Relaxed structures: MgRuAs

One point defect at a time was put into MgRuAs: As interstitial; O interstitial; N interstitial. The perfect cell has 24 atoms. Its lattice was held, and the atoms relaxed.

MgRuAs (Pnma), relaxed in r2SCAN+D3(BJ)-ATM:
{"group": "Pnma", "cell": {"a": 6.611, "b": 4.044, "c": 7.156}, "sites": [["As", "4c", 0.2101, 0.75, 0.3636], ["Mg", "4c", 0.0161, 0.25, 0.1663], ["Ru", "4c", 0.1518, 0.25, 0.5424]]}

A neutral As interstitial in MgRuAs (Pnma), 24-atom cell, relaxed in r2SCAN:
25
Lattice="-6.6373 4.0586 0 6.6373 4.0586 0 0 -4.0586 -7.1742" pbc="T T T"
Ru 4.258 1.015 -7.005
Ru -2.277 1.015 -6.887
As -4.714 1.015 -6.325
Mg -0.064 -0.805 -6.072
As 1.943 1.015 -6.112
Mg -0.064 2.834 -6.072
As 5.564 1.015 -5.099
Mg -3.438 3.008 -4.85
Mg 3.199 3.08 -4.85
As -1.443 1.015 -4.563
Ru 1.077 5.073 -4.068
Ru 0.927 1.015 -3.909
Ru -1 -1.092 -3.359
Ru -1 3.121 -3.359
As 4.372 1.015 -2.999
As -5.296 2.983 -2.697
As 1.341 3.105 -2.697
Mg -3.295 1.015 -2.436
Mg 2.435 1.015 -1.699
Mg -0.259 1.015 -1.429
Mg 0.146 5.073 -1.259
As 4.674 3.035 -1.011
As -1.964 3.053 -1.011
Ru -4.353 2.93 -0.375
Ru 2.284 3.158 -0.375

A neutral As interstitial in MgRuAs (Pnma), 24-atom cell, relaxed in PBEsol:
25
Lattice="-6.6058 4.053 0 6.6058 4.053 0 0 -4.053 -7.1465" pbc="T T T"
Ru 4.226 1.013 -6.974
Ru -2.275 1.013 -6.881
As -4.699 1.013 -6.293
Mg -0.062 -0.816 -6.052
As 1.93 1.013 -6.089
Mg -0.062 2.842 -6.052
As 5.525 1.013 -5.065
Mg -3.405 3.016 -4.84
Mg 3.201 3.063 -4.84
As -1.438 1.013 -4.563
Ru 1.068 5.066 -4.043
Ru 0.919 1.013 -3.892
Ru -0.992 -1.091 -3.364
Ru -0.992 3.117 -3.364
As -2.24 5.066 -2.929
As -5.265 2.98 -2.69
As 1.341 3.1 -2.69
Mg -3.275 1.013 -2.433
Mg 2.399 1.013 -1.69
Mg -0.261 1.013 -1.415
Mg 0.164 5.066 -1.242
As -1.958 3.045 -1.014
As 4.648 3.035 -1.014
Ru -4.335 2.93 -0.37
Ru 2.271 3.15 -0.37

A neutral As interstitial in MgRuAs (Pnma), 24-atom cell, relaxed in r2SCAN+D3(BJ)-ATM:
25
Lattice="-6.6106 4.0443 0 6.6106 4.0443 0 0 -4.0443 -7.1559" pbc="T T T"
Ru 4.246 1.011 -6.999
Ru -2.267 1.011 -6.848
As -4.703 1.011 -6.303
Mg -0.07 -0.797 -6.06
As 1.936 1.011 -6.098
Mg -0.07 2.82 -6.06
As 5.547 1.011 -5.097
Mg -3.427 2.992 -4.839
Mg 3.184 3.075 -4.839
As -1.432 1.011 -4.54
Ru 1.071 5.055 -4.048
Ru 0.941 1.011 -3.897
Ru -0.998 -1.086 -3.343
Ru -0.998 3.108 -3.343
As 4.321 1.011 -3.043
As -5.271 2.972 -2.681
As 1.339 3.094 -2.681
Mg -3.274 1.011 -2.432
Mg 2.438 1.011 -1.679
Mg -0.25 1.011 -1.424
Mg 0.132 5.055 -1.26
As 4.658 3.013 -1.016
As -1.953 3.054 -1.016
Ru -4.336 2.919 -0.372
Ru 2.275 3.148 -0.372

A neutral O interstitial in MgRuAs (Pnma), 24-atom cell, relaxed in r2SCAN:
25
Lattice="-6.6373 4.0586 0 6.6373 4.0586 0 0 -4.0586 -7.1742" pbc="T T T"
Ru 4.325 1.015 -6.908
Ru -2.291 1.015 -6.845
As 1.812 1.015 -6.495
As -4.659 1.015 -6.156
Mg -0.108 -0.977 -5.996
Mg -0.108 3.007 -5.996
Mg 3.253 2.874 -4.787
Mg -3.384 3.214 -4.787
As 5.385 1.015 -4.581
As -1.461 1.015 -4.548
O 2.947 1.015 -4.068
Ru 0.917 1.015 -3.886
Ru 1.081 5.073 -3.912
Ru -0.962 -1 -3.279
Ru -0.962 3.029 -3.279
As -5.279 3.014 -2.575
As 1.359 3.074 -2.575
Mg -3.206 1.015 -2.405
Mg 3.484 1.015 -2.254
Mg -0.052 5.073 -1.336
Mg 0.138 1.015 -1.181
As -1.915 3.046 -0.987
As 4.722 3.042 -0.987
Ru 2.328 2.981 -0.348
Ru -4.31 3.107 -0.348

A neutral O interstitial in MgRuAs (Pnma), 24-atom cell, relaxed in PBEsol:
25
Lattice="-6.6058 4.053 0 6.6058 4.053 0 0 -4.053 -7.1465" pbc="T T T"
Ru 4.293 1.013 -6.876
Ru -2.283 1.013 -6.814
As 1.805 1.013 -6.454
As -4.646 1.013 -6.136
Mg -0.098 -0.982 -5.965
Mg -0.098 3.008 -5.965
Mg 3.241 2.902 -4.779
Mg -3.365 3.178 -4.779
As 5.341 1.013 -4.558
As -1.451 1.013 -4.529
O 2.943 1.013 -4.08
Ru 0.919 1.013 -3.884
Ru 1.067 5.066 -3.895
Ru -0.955 -0.999 -3.265
Ru -0.955 3.025 -3.265
As -5.245 3.014 -2.57
As 1.361 3.065 -2.57
Mg -3.197 1.013 -2.387
Mg 3.448 1.013 -2.242
Mg -0.047 5.066 -1.327
Mg 0.123 1.013 -1.182
As -1.903 3.041 -0.98
As 4.703 3.038 -0.98
Ru 2.322 2.977 -0.344
Ru -4.283 3.102 -0.344

A neutral O interstitial in MgRuAs (Pnma), 24-atom cell, relaxed in r2SCAN+D3(BJ)-ATM:
25
Lattice="-6.6106 4.0443 0 6.6106 4.0443 0 0 -4.0443 -7.1559" pbc="T T T"
Ru 4.308 1.011 -6.885
Ru -2.282 1.011 -6.827
As 1.797 1.011 -6.468
As -4.647 1.011 -6.143
Mg -0.111 -0.976 -5.981
Mg -0.111 2.998 -5.981
Mg 3.237 2.875 -4.774
Mg -3.373 3.192 -4.774
As 5.359 1.011 -4.57
As -1.461 1.011 -4.536
O 2.945 1.011 -4.063
Ru 0.916 1.011 -3.888
Ru 1.078 5.055 -3.902
Ru -0.959 -0.996 -3.269
Ru -0.959 3.018 -3.269
As -5.252 3.005 -2.57
As 1.359 3.061 -2.57
Mg -3.193 1.011 -2.396
Mg 3.472 1.011 -2.25
Mg -0.044 5.055 -1.329
Mg 0.136 1.011 -1.179
As -1.905 3.035 -0.985
As 4.706 3.032 -0.985
Ru 2.317 2.974 -0.346
Ru -4.294 3.093 -0.346

A neutral N interstitial in MgRuAs (Pnma), 24-atom cell, relaxed in r2SCAN:
25
Lattice="-6.6373 4.0586 0 6.6373 4.0586 0 0 -4.0586 -7.1742" pbc="T T T"
Ru -2.408 0.996 -6.869
Ru 4.248 0.978 -6.851
As 1.837 0.944 -6.332
As -4.79 0.94 -6.168
Mg -0.157 -1.073 -6.003
Mg -0.169 2.986 -5.949
Mg 3.339 3.01 -4.928
Mg -3.467 2.981 -4.828
As -1.499 0.928 -4.561
As 5.199 0.947 -4.555
Ru 0.837 0.739 -4.094
Ru 0.914 5.156 -3.911
N 2.3 2.017 -3.555
Ru -1.02 2.962 -3.272
Ru -1.016 -1.082 -3.202
As -5.274 3.006 -2.559
As 1.341 3.204 -2.592
Mg 3.487 0.919 -2.382
Mg -3.236 1.04 -2.382
Mg 0.046 1.01 -1.24
Mg -0.038 5.105 -1.201
As 4.637 3.024 -0.966
As -1.962 3.008 -0.939
Ru 2.234 2.935 -0.329
Ru -4.383 3.037 -0.316

A neutral N interstitial in MgRuAs (Pnma), 24-atom cell, relaxed in PBEsol:
25
Lattice="-6.6058 4.053 0 6.6058 4.053 0 0 -4.053 -7.1465" pbc="T T T"
Ru -2.396 0.993 -6.841
Ru 4.226 0.979 -6.82
As 1.829 0.95 -6.302
As -4.768 0.944 -6.151
Mg -0.153 -1.076 -5.974
Mg -0.159 2.985 -5.925
Mg 3.33 3.023 -4.919
Mg -3.445 2.982 -4.809
As -1.491 0.932 -4.544
As 5.171 0.947 -4.533
Ru 0.833 0.742 -4.07
Ru 0.912 5.137 -3.9
N 2.284 2.004 -3.566
Ru -1.009 2.959 -3.257
Ru -1.017 -1.081 -3.189
As -5.254 2.994 -2.553
As 1.337 3.194 -2.573
Mg 3.455 0.916 -2.356
Mg -3.226 1.031 -2.372
Mg 0.044 1.004 -1.243
Mg -0.045 5.095 -1.199
As 4.615 3.022 -0.958
As -1.95 3.001 -0.938
Ru 2.231 2.94 -0.324
Ru -4.357 3.033 -0.321

A neutral N interstitial in MgRuAs (Pnma), 24-atom cell, relaxed in r2SCAN+D3(BJ)-ATM:
25
Lattice="-6.6106 4.0443 0 6.6106 4.0443 0 0 -4.0443 -7.1559" pbc="T T T"
Ru -2.397 0.993 -6.849
Ru 4.231 0.973 -6.831
As 1.825 0.942 -6.314
As -4.776 0.937 -6.152
Mg -0.16 -1.068 -5.987
Mg -0.171 2.975 -5.935
Mg 3.324 3.004 -4.919
Mg -3.456 2.973 -4.814
As -1.499 0.927 -4.548
As 5.175 0.944 -4.545
Ru 0.833 0.739 -4.084
Ru 0.912 5.136 -3.903
N 2.299 2.009 -3.546
Ru -1.017 2.953 -3.262
Ru -1.014 -1.078 -3.194
As -5.249 2.995 -2.554
As 1.337 3.19 -2.583
Mg 3.477 0.91 -2.374
Mg -3.223 1.034 -2.376
Mg 0.049 1.004 -1.236
Mg -0.034 5.087 -1.198
As 4.621 3.014 -0.965
As -1.949 2.996 -0.937
Ru 2.224 2.926 -0.328
Ru -4.367 3.027 -0.318
